Relaxed structures from a DFT study of interstitial Al in As2Te3 (C2/m)

They can include metastable forms and reference structures, such as a clean host or a free molecule. Learned potentials proposed many of the starting structures, and made any amorphous part.

A periodic cell (AlAs20Te30, charge +3), relaxed in r2SCAN+rVV10:
51
Lattice="-0.8559 0 9.9521 7.3066 -10.0542 0.0239 7.3066 10.0542 0.0239" pbc="T T T"
Te 5.454 -6.011 0.36
Te 5.456 -2.033 0.358
Te 12.626 0.047 0.372
Te 5.323 1.967 0.356
Te 5.363 6.034 0.379
As 10.019 -4.025 1.111
As 2.979 -2.105 1.362
As 10.073 0.204 1.387
As 2.771 1.805 1.357
As 10.283 4.119 1.388
Te 7.415 -8.026 2.776
Te 7.486 -4.025 2.753
Te 7.416 -0.023 2.78
Te 7.505 4.17 2.823
Te 7.508 7.891 2.82
Al 5.233 6.03 3.172
Te 3.828 -4.025 3.334
Te 3.517 -0.025 3.427
Te 11.029 -1.842 3.475
Te 10.822 2.033 3.451
Te 3.722 3.848 3.454
As 1.03 0 4.238
As 8.489 -5.978 4.257
As 8.496 -2.078 4.261
As 8.337 2.004 4.264
As 8.734 6.031 4.383
As 12.551 0.027 5.724
As 5.25 1.989 5.701
As 5.386 -6.023 5.77
As 5.388 -2.026 5.769
As 5.107 6.032 5.833
Te 2.877 -2.018 6.54
Te 9.888 -4.023 6.555
Te 2.775 1.952 6.631
Te 10.182 4.026 6.561
Te 10.076 0.057 6.659
Te 6.244 4.014 7.163
Te 6.239 8.052 7.158
Te 6.29 -8.058 7.27
Te 6.339 -4.025 7.306
Te 6.294 0.009 7.266
As 3.614 -4.023 8.468
As 10.829 -1.829 8.536
As 3.524 3.837 8.509
As 3.641 -0.029 8.565
As 10.94 2.043 8.59
Te 8.32 -6.09 9.577
Te 8.318 -1.961 9.577
Te 1.072 -0.109 9.569
Te 8.377 2.116 9.598
Te 8.416 6.032 9.581

A periodic cell (AlAs20Te30, charge +1), relaxed in r2SCAN+rVV10:
51
Lattice="-0.8559 0 9.9521 7.3066 -10.0542 0.0239 7.3066 10.0542 0.0239" pbc="T T T"
Te 5.387 6.034 0.343
Te 5.342 -5.971 0.38
Te 5.361 -2.061 0.383
Te 12.71 0.028 0.403
Te 5.401 1.976 0.388
As 10.084 -4.03 0.979
As 2.863 -2.072 1.404
As 10.192 0.071 1.427
As 2.875 1.939 1.386
As 10.143 4.094 1.426
Te 7.45 -7.943 2.719
Te 7.49 -4.018 2.693
Te 7.482 -0.109 2.771
Te 7.503 4.17 2.993
Te 7.514 7.899 2.961
Al 5.31 6.024 3.23
Te 3.793 -4.022 3.356
Te 3.546 0.012 3.394
Te 10.869 2.007 3.42
Te 3.738 3.872 3.445
Te 11.067 -1.865 3.466
As 8.488 -5.944 4.191
As 8.528 -2.128 4.219
As 1.064 0.131 4.218
As 8.406 1.865 4.276
As 8.754 6.041 4.526
As 12.521 0.19 5.667
As 5.254 1.825 5.66
As 5.287 -5.948 5.779
As 5.291 -2.094 5.777
As 5.534 6.033 5.924
Te 10.317 -4.031 6.522
Te 2.78 -1.978 6.561
Te 10.047 0.055 6.643
Te 2.776 1.954 6.62
Te 10.081 4 6.591
Te 6.241 -7.976 7.219
Te 6.255 -0.077 7.228
Te 6.35 3.695 7.191
Te 6.331 8.355 7.155
Te 6.27 -4.019 7.324
As 10.965 -1.855 8.422
As 3.676 3.851 8.41
As 3.494 -4.02 8.503
As 3.609 -0.02 8.642
As 10.91 2.032 8.681
Te 8.398 -6.098 9.465
Te 8.397 -1.956 9.482
Te 1.049 -0.015 9.62
Te 8.312 6.037 9.625
Te 8.35 2.021 9.667

A periodic cell (AlAs20Te30, charge +2, atomic moments summing to 0.5 μB), relaxed in r2SCAN+rVV10:
51
Lattice="-0.8559 0 9.9521 7.3066 -10.0542 0.0239 7.3066 10.0542 0.0239" pbc="T T T"
Te 5.33 6.031 0.336
Te 5.413 -6.028 0.373
Te 5.422 -2.018 0.371
Te 12.667 0.027 0.385
Te 5.367 1.983 0.359
As 10.008 -4.028 1.026
As 2.943 -2.092 1.386
As 10.146 0.153 1.414
As 2.845 1.856 1.379
As 10.24 4.107 1.414
Te 7.419 -7.987 2.732
Te 7.424 -4.022 2.666
Te 7.421 -0.064 2.749
Te 7.466 4.203 2.915
Te 7.47 7.863 2.903
Al 5.256 6.028 3.112
Te 3.795 -4.021 3.373
Te 3.526 -0.007 3.434
Te 10.987 -1.875 3.481
Te 10.832 2.021 3.459
Te 3.676 3.875 3.458
As 8.41 -5.952 4.184
As 8.422 -2.106 4.194
As 1.035 0.092 4.226
As 8.348 1.908 4.262
As 8.703 6.037 4.449
As 12.565 0.06 5.722
As 5.271 1.95 5.701
As 5.376 -6.009 5.795
As 5.38 -2.04 5.798
As 5.213 6.033 5.852
Te 10.028 -4.022 6.582
Te 2.872 -2.001 6.558
Te 10.072 0.046 6.635
Te 2.777 1.967 6.612
Te 10.175 4.013 6.584
Te 6.265 3.943 7.189
Te 6.257 8.123 7.186
Te 6.296 -8.049 7.258
Te 6.345 -4.027 7.324
Te 6.305 0.002 7.259
As 3.587 -4.023 8.479
As 10.847 -1.858 8.493
As 3.545 3.868 8.465
As 3.637 -0.015 8.577
As 10.933 2.024 8.606
Te 8.324 -6.115 9.516
Te 8.323 -1.938 9.523
Te 1.095 -0.071 9.601
Te 8.395 2.078 9.63
Te 8.398 6.034 9.591

A periodic cell (AlAs20Te30, charge +1), relaxed in r2SCAN+rVV10:
51
Lattice="-0.8559 0 9.9521 7.3066 -10.0542 0.0239 7.3066 10.0542 0.0239" pbc="T T T"
Te 5.422 1.971 0.343
Te 5.439 6.016 0.328
Te 5.403 -2.117 0.419
Te 12.68 0.079 0.46
Te 5.364 -5.961 0.552
As 10.193 -4.027 1.045
As 10.029 0.187 1.287
As 2.865 1.769 1.322
As 2.853 -2.15 1.392
As 9.993 4.073 1.571
Te 7.276 -0.033 2.378
Te 7.374 -8.206 2.542
Te 7.345 8.035 2.599
Te 7.286 4.114 2.693
Te 7.349 -4.221 3.149
Te 3.549 -0.047 3.376
Te 10.781 2.026 3.405
Te 3.428 -4.044 3.48
Te 10.988 -1.591 3.499
Te 3.616 3.85 3.482
Al 9.803 -3.852 3.86
As 1.009 -0.082 4.09
As 8.301 -6.429 4.245
As 8.326 1.534 4.202
As 8.174 6.046 4.179
As 8.618 -0.94 4.569
As 5.547 -2.041 5.817
As 5.344 1.944 5.754
As 5.317 6.061 5.782
As 5.53 -6.057 5.894
As 12.695 0.084 5.921
Te 3.025 -2.049 6.521
Te 10.096 -3.948 6.591
Te 2.868 1.923 6.633
Te 10.304 4.019 6.554
Te 10.233 0.092 6.845
Te 6.293 4.003 7.201
Te 6.347 8.041 7.291
Te 6.472 -4.028 7.373
Te 6.368 0.007 7.363
Te 6.395 -8.046 7.481
As 3.613 3.833 8.478
As 3.636 -4.085 8.553
As 11.038 -1.872 8.643
As 3.684 -0.153 8.558
As 10.976 2.209 8.723
Te 8.421 -1.957 9.508
Te 1.107 -0.121 9.537
Te 8.353 2.157 9.54
Te 8.399 -6.085 9.569
Te 8.418 6.021 9.556

A periodic cell (AlAs20Te30, charge +3), relaxed in HSE06:
51
Lattice="-0.8559 0 9.9521 7.3066 -10.0542 0.0239 7.3066 10.0542 0.0239" pbc="T T T"
Te 5.44 -6.013 0.335
Te 5.442 -2.032 0.335
Te 5.305 1.955 0.333
Te 12.607 0.056 0.357
Te 5.342 6.031 0.389
As 10.037 -4.022 1.101
As 2.986 -2.105 1.358
As 10.094 0.22 1.392
As 2.789 1.789 1.366
As 10.291 4.116 1.381
Te 7.461 -8.003 2.792
Te 7.504 -4.023 2.761
Te 7.463 -0.046 2.794
Te 7.516 4.161 2.83
Te 7.519 7.898 2.825
Al 5.225 6.029 3.144
Te 3.812 -4.023 3.322
Te 3.511 -0.009 3.429
Te 3.717 3.852 3.448
Te 11.026 -1.848 3.468
Te 10.816 2.016 3.454
As 1.045 0.012 4.237
As 8.519 -5.962 4.256
As 8.524 -2.089 4.258
As 8.352 1.992 4.264
As 8.726 6.03 4.354
As 12.517 0.028 5.734
As 5.214 1.981 5.716
As 5.374 -6.019 5.781
As 5.377 -2.023 5.784
As 5.108 6.033 5.814
Te 9.929 -4.022 6.534
Te 2.886 -2.023 6.543
Te 10.189 4.033 6.566
Te 10.067 0.046 6.678
Te 2.763 1.96 6.656
Te 6.218 4.004 7.138
Te 6.216 8.06 7.137
Te 6.256 -8.058 7.26
Te 6.333 -4.023 7.296
Te 6.261 0.012 7.267
As 3.616 -4.022 8.469
As 10.801 -1.804 8.542
As 3.493 3.812 8.517
As 3.636 -0.042 8.571
As 10.938 2.052 8.593
Te 8.325 -6.084 9.595
Te 8.324 -1.964 9.595
Te 1.095 -0.106 9.585
Te 8.398 2.113 9.61
Te 8.448 6.03 9.607

A periodic cell (AlAs20Te30, charge +2, net moment 1 μB), relaxed in HSE06:
51
Lattice="-0.8559 0 9.9521 7.3066 -10.0542 0.0239 7.3066 10.0542 0.0239" pbc="T T T"
Te 5.349 1.975 0.338
Te 5.308 6.034 0.331
Te 5.396 -6.011 0.36
Te 5.402 -2.032 0.36
Te 12.652 0.035 0.36
As 10.026 -4.025 1.03
As 2.945 -2.097 1.382
As 10.164 0.175 1.408
As 2.859 1.837 1.38
As 10.246 4.108 1.407
Te 7.452 -7.979 2.725
Te 7.444 -4.023 2.674
Te 7.457 -0.071 2.739
Te 7.475 4.209 2.936
Te 7.479 7.857 2.922
Al 5.261 6.027 3.092
Te 3.78 -4.022 3.364
Te 3.52 0.013 3.43
Te 10.993 -1.889 3.485
Te 10.829 1.994 3.455
Te 3.68 3.894 3.465
As 8.442 -5.955 4.167
As 8.452 -2.101 4.173
As 1.046 0.099 4.216
As 8.359 1.902 4.251
As 8.701 6.036 4.447
As 12.528 0.052 5.731
As 5.233 1.957 5.713
As 5.362 -5.996 5.8
As 5.367 -2.047 5.805
As 5.206 6.031 5.836
Te 10.045 -4.024 6.579
Te 2.875 -2.011 6.566
Te 2.776 1.957 6.641
Te 10.178 4.022 6.59
Te 10.073 0.049 6.665
Te 6.262 -8.045 7.249
Te 6.246 3.962 7.168
Te 6.24 8.102 7.161
Te 6.319 -4.024 7.334
Te 6.27 0 7.254
As 3.584 -4.022 8.478
As 10.828 -1.842 8.49
As 3.525 3.849 8.466
As 3.638 -0.027 8.589
As 10.939 2.036 8.614
Te 8.344 -6.105 9.54
Te 8.341 -1.946 9.543
Te 1.113 -0.065 9.609
Te 8.414 2.072 9.636
Te 8.429 6.031 9.618

A periodic cell (AlAs20Te30, charge +1), relaxed in HSE06:
51
Lattice="-0.8559 0 9.9521 7.3066 -10.0542 0.0239 7.3066 10.0542 0.0239" pbc="T T T"
Te 5.379 1.97 0.35
Te 5.325 -5.984 0.366
Te 5.342 -2.054 0.368
Te 12.69 0.037 0.367
Te 5.386 6.033 0.35
As 10.113 -4.03 0.983
As 2.875 -2.073 1.399
As 10.206 0.089 1.424
As 2.887 1.919 1.383
As 10.158 4.097 1.414
Te 7.485 -7.939 2.732
Te 7.522 -4.018 2.704
Te 7.514 -0.116 2.779
Te 7.511 4.187 2.989
Te 7.521 7.891 2.96
Al 5.325 6.022 3.216
Te 3.774 -4.017 3.35
Te 3.526 0.025 3.408
Te 10.851 1.989 3.433
Te 3.728 3.871 3.434
Te 11.063 -1.868 3.453
As 8.515 -5.937 4.19
As 8.556 -2.133 4.216
As 1.066 0.127 4.21
As 8.406 1.869 4.262
As 8.734 6.043 4.497
As 12.492 0.201 5.681
As 5.227 1.816 5.678
As 5.278 -5.949 5.797
As 5.285 -2.093 5.801
As 5.535 6.034 5.908
Te 10.344 -4.022 6.511
Te 2.795 -1.989 6.576
Te 2.774 1.961 6.631
Te 10.095 4.009 6.6
Te 10.048 0.047 6.652
Te 6.299 8.369 7.134
Te 6.211 -7.971 7.224
Te 6.226 -0.079 7.236
Te 6.321 3.678 7.178
Te 6.245 -4.025 7.336
As 10.946 -1.847 8.413
As 3.656 3.844 8.403
As 3.492 -4.021 8.499
As 3.6 -0.026 8.646
As 10.905 2.036 8.683
Te 8.422 -6.09 9.48
Te 8.421 -1.963 9.493
Te 1.069 -0.025 9.637
Te 8.373 2.026 9.678
Te 8.339 6.037 9.655

A periodic cell (AlAs20Te30, charge +1), relaxed in HSE06:
51
Lattice="-0.8559 0 9.9521 7.3066 -10.0542 0.0239 7.3066 10.0542 0.0239" pbc="T T T"
Te 5.409 1.969 0.334
Te 5.407 6.027 0.311
Te 5.384 -2.104 0.401
Te 5.342 -5.954 0.541
Te 12.663 0.085 0.456
As 10.185 -4.023 1.035
As 10.04 0.186 1.279
As 2.889 1.763 1.318
As 2.861 -2.156 1.38
As 9.982 4.068 1.565
Te 7.295 -0.027 2.364
Te 7.409 -8.223 2.534
Te 7.37 8.043 2.572
Te 7.311 4.141 2.663
Te 7.368 -4.27 3.18
Te 3.547 -0.032 3.355
Te 10.759 2.015 3.373
Te 3.405 -4.044 3.463
Te 10.967 -1.585 3.506
Te 3.592 3.861 3.5
Al 9.82 -3.842 3.898
As 1.024 -0.092 4.063
As 8.173 6.068 4.146
As 8.324 -6.472 4.245
As 8.329 1.523 4.177
As 8.614 -0.937 4.542
As 5.531 -2.052 5.834
As 5.325 1.957 5.764
As 5.307 6.051 5.807
As 5.528 -6.047 5.918
As 12.692 0.078 5.951
Te 3.033 -2.045 6.545
Te 10.107 -3.942 6.602
Te 10.319 4.019 6.584
Te 2.871 1.926 6.654
Te 10.242 0.085 6.841
Te 6.277 4 7.216
Te 6.358 0.007 7.332
Te 6.328 8.032 7.301
Te 6.462 -4.02 7.387
Te 6.377 -8.033 7.493
As 3.595 3.811 8.495
As 3.641 -4.094 8.572
As 3.674 -0.163 8.553
As 11.029 -1.851 8.652
As 10.972 2.212 8.729
Te 8.448 -1.957 9.497
Te 1.129 -0.107 9.543
Te 8.374 2.141 9.542
Te 8.416 -6.073 9.575
Te 8.443 6.025 9.564

A periodic cell (AlAs20Te30, charge +3), relaxed in DD-RSH-CAM:
51
Lattice="-0.8559 0 9.9521 7.3066 -10.0542 0.0239 7.3066 10.0542 0.0239" pbc="T T T"
Te 5.455 -6.009 0.348
Te 5.458 -2.036 0.347
Te 5.303 1.958 0.335
Te 12.612 0.051 0.364
Te 5.354 6.032 0.372
As 10.027 -4.023 1.114
As 2.98 -2.093 1.366
As 10.077 0.205 1.386
As 2.771 1.806 1.362
As 10.284 4.104 1.39
Te 7.498 -4.022 2.743
Te 7.449 -8.002 2.777
Te 7.454 -0.049 2.781
Te 7.518 4.17 2.824
Te 7.521 7.891 2.819
Al 5.233 6.029 3.15
Te 3.831 -4.021 3.328
Te 3.526 -0.008 3.435
Te 3.725 3.838 3.45
Te 11.03 -1.835 3.47
Te 10.83 2.017 3.459
As 1.039 0.008 4.236
As 8.506 -5.962 4.263
As 8.512 -2.091 4.268
As 8.345 1.996 4.26
As 8.742 6.031 4.378
As 12.53 0.029 5.724
As 5.23 1.981 5.703
As 5.378 -6.019 5.778
As 5.38 -2.024 5.779
As 5.098 6.032 5.82
Te 9.899 -4.021 6.543
Te 2.875 -2.021 6.536
Te 10.176 4.031 6.559
Te 10.065 0.048 6.669
Te 2.767 1.959 6.652
Te 6.213 4.004 7.159
Te 6.211 8.06 7.157
Te 6.273 -8.058 7.266
Te 6.343 -4.022 7.308
Te 6.275 0.011 7.27
As 3.62 -4.021 8.47
As 10.817 -1.827 8.545
As 3.509 3.84 8.519
As 3.647 -0.042 8.562
As 10.948 2.048 8.585
Te 8.312 -6.089 9.586
Te 8.309 -1.961 9.586
Te 1.087 -0.103 9.573
Te 8.386 2.111 9.596
Te 8.426 6.029 9.601

A periodic cell (AlAs20Te30, charge +2, net moment 1 μB), relaxed in DD-RSH-CAM:
51
Lattice="-0.8559 0 9.9521 7.3066 -10.0542 0.0239 7.3066 10.0542 0.0239" pbc="T T T"
Te 5.36 1.982 0.348
Te 5.316 6.034 0.315
Te 5.41 -6.011 0.368
Te 5.416 -2.032 0.368
Te 12.662 0.028 0.372
As 10.015 -4.025 1.044
As 2.936 -2.089 1.388
As 10.149 0.161 1.411
As 2.844 1.85 1.382
As 10.236 4.1 1.414
Te 7.438 -7.986 2.716
Te 7.439 -4.023 2.666
Te 7.444 -0.064 2.732
Te 7.484 4.197 2.929
Te 7.488 7.867 2.915
Al 5.273 6.027 3.09
Te 3.801 -4.022 3.373
Te 3.536 0.01 3.439
Te 10.999 -1.879 3.487
Te 10.845 1.998 3.463
Te 3.685 3.885 3.467
As 8.432 -5.96 4.178
As 8.444 -2.095 4.185
As 1.046 0.093 4.228
As 8.36 1.909 4.264
As 8.716 6.035 4.467
As 12.527 0.053 5.714
As 5.232 1.957 5.695
As 5.366 -5.993 5.787
As 5.371 -2.051 5.792
As 5.208 6.031 5.833
Te 10.027 -4.024 6.568
Te 2.866 -2.008 6.558
Te 2.762 1.95 6.63
Te 10.169 4.019 6.583
Te 10.058 0.055 6.654
Te 6.268 -8.047 7.248
Te 6.246 3.953 7.185
Te 6.239 8.111 7.178
Te 6.325 -4.024 7.345
Te 6.277 0.001 7.252
As 3.593 -4.022 8.483
As 10.839 -1.85 8.487
As 3.537 3.857 8.462
As 3.649 -0.021 8.583
As 10.948 2.03 8.609
Te 8.33 -6.112 9.537
Te 8.327 -1.939 9.542
Te 1.1 -0.068 9.599
Te 8.4 2.075 9.628
Te 8.414 6.031 9.613

A periodic cell (AlAs20Te30, charge +1), relaxed in DD-RSH-CAM:
51
Lattice="-0.8559 0 9.9521 7.3066 -10.0542 0.0239 7.3066 10.0542 0.0239" pbc="T T T"
Te 5.389 6.032 0.331
Te 5.332 -5.978 0.373
Te 5.348 -2.058 0.371
Te 12.694 0.03 0.38
Te 5.383 1.978 0.361
As 10.097 -4.029 0.993
As 2.86 -2.06 1.414
As 10.192 0.082 1.43
As 2.875 1.927 1.385
As 10.142 4.083 1.431
Te 7.482 -7.939 2.713
Te 7.51 -4.015 2.69
Te 7.508 -0.118 2.762
Te 7.513 4.183 2.99
Te 7.523 7.888 2.964
Al 5.323 6.021 3.21
Te 3.794 -4.016 3.356
Te 3.548 0.029 3.415
Te 10.879 1.994 3.442
Te 3.73 3.856 3.441
Te 11.066 -1.856 3.464
As 8.497 -5.937 4.195
As 8.541 -2.131 4.223
As 1.069 0.122 4.213
As 8.411 1.872 4.265
As 8.751 6.041 4.526
As 12.499 0.19 5.668
As 5.234 1.828 5.666
As 5.28 -5.954 5.786
As 5.287 -2.088 5.789
As 5.537 6.03 5.903
Te 10.331 -4.021 6.506
Te 2.784 -1.984 6.566
Te 10.037 0.046 6.638
Te 2.765 1.957 6.621
Te 10.085 4.005 6.591
Te 6.225 -7.984 7.226
Te 6.239 -0.066 7.236
Te 6.33 3.69 7.209
Te 6.303 8.359 7.167
Te 6.251 -4.023 7.337
As 10.954 -1.86 8.421
As 3.665 3.859 8.405
As 3.497 -4.022 8.499
As 3.611 -0.021 8.636
As 10.915 2.035 8.67
Te 8.411 -6.098 9.469
Te 8.407 -1.955 9.481
Te 1.058 -0.024 9.627
Te 8.36 2.023 9.662
Te 8.332 6.037 9.652

A periodic cell (AlAs20Te30, charge +1), relaxed in DD-RSH-CAM:
51
Lattice="-0.8559 0 9.9521 7.3066 -10.0542 0.0239 7.3066 10.0542 0.0239" pbc="T T T"
Te 5.422 1.967 0.339
Te 5.428 6.016 0.322
Te 5.398 -2.108 0.406
Te 12.674 0.085 0.467
Te 5.358 -5.952 0.555
As 10.186 -4.024 1.058
As 10.026 0.179 1.285
As 2.873 1.78 1.32
As 2.852 -2.146 1.387
As 9.983 4.068 1.558
Te 7.278 -0.037 2.362
Te 7.396 -8.212 2.528
Te 7.355 8.041 2.565
Te 7.289 4.114 2.661
Te 7.353 -4.245 3.161
Te 3.552 -0.041 3.37
Te 10.761 2.017 3.396
Te 3.399 -4.049 3.482
Te 10.984 -1.582 3.505
Te 3.604 3.861 3.495
Al 9.814 -3.837 3.897
As 1.015 -0.089 4.072
As 8.313 -6.454 4.248
As 8.31 1.529 4.185
As 8.152 6.054 4.152
As 8.614 -0.946 4.562
As 5.328 1.955 5.747
As 5.546 -2.054 5.823
As 5.307 6.053 5.798
As 5.544 -6.048 5.907
As 12.7 0.077 5.939
Te 3.033 -2.052 6.529
Te 10.094 -3.94 6.612
Te 2.864 1.927 6.638
Te 10.321 4.016 6.564
Te 10.236 0.089 6.842
Te 6.28 3.998 7.216
Te 6.366 0.009 7.338
Te 6.339 8.031 7.303
Te 6.473 -4.021 7.396
Te 6.389 -8.036 7.498
As 3.687 -0.153 8.549
As 3.61 3.831 8.485
As 3.649 -4.089 8.557
As 11.042 -1.865 8.648
As 10.987 2.207 8.722
Te 8.438 -1.954 9.498
Te 1.114 -0.111 9.536
Te 8.365 2.145 9.532
Te 8.409 -6.078 9.579
Te 8.431 6.023 9.556
